Crystal record: Ni2SnBi (P-3m1)

Ni2SnBi was derived from NiBi (P63/mmc) by making a 2 + 2 superlattice of Bi and Sn (0001) planes.

The geometry is from r2SCAN (our DFT code, 500 eV cutoff) under symmetry constraints. Values from PBEsol (our DFT code) and the machine-learned potential MACE-MPA-0 follow a separate relaxation.

Computing times, on virtual CPUs of a shared Intel Xeon (Granite Rapids) server
Method | k-points | One run
r2SCAN (our DFT code) | 11×11×4 | 1.8 min on 2 CPUs
r2SCAN (VASP) | 11×11×4 | not given
PBEsol (our DFT code) | 11×11×4 | 1.7 min on 1 CPU
LAK (VASP) | 11×11×4 | not given
MACE-MPA-0 | n/a | under 1 s on 1 CPU
One run is the wall time to compute the 8-atom cell from scratch, at fixed geometry with those k-points, plus any analysis of its bands, orbitals and charges, which differs between methods.

The properties listed below are for a state with no moment on Ni. The density of states is a broadened average over interpolated bands, and can be 20% or more from the value at the Fermi level itself.

Property | r2SCAN | PBEsol | MACE-MPA-0
Formation energy (eV/atom) | −0.088 | −0.172 | −0.123
Volume per atom (Å³) | 18.03 | 17.72 | 18.74
Bulk modulus (GPa) | n/a | 117 | 91
Density of states within 0.4 eV of E_F (states/eV per atom) | 0.52 | 0.54 | n/a
Shear modulus (GPa) | n/a | 49 | 43
Debye temperature from elasticity (K) | n/a | 277 | 261

It has no band gap in r2SCAN. Local-orbital optB88-vdW in the program SIESTA disagrees on the formation energy, giving 0.055 eV/atom.

At 0 K, PBEsol finds no imaginary vibration at the zone centre.

Trigonal, P-3m1 (No. 164), with a = 4.022 Å, c = 10.293 Å
Ni 2c (0, 0, 0.2577), 1a (0, 0, 0), 1b (0, 0, 1/2)
Sn 2d (1/3, 2/3, 0.3826)
Bi 2d (2/3, 1/3, 0.1319)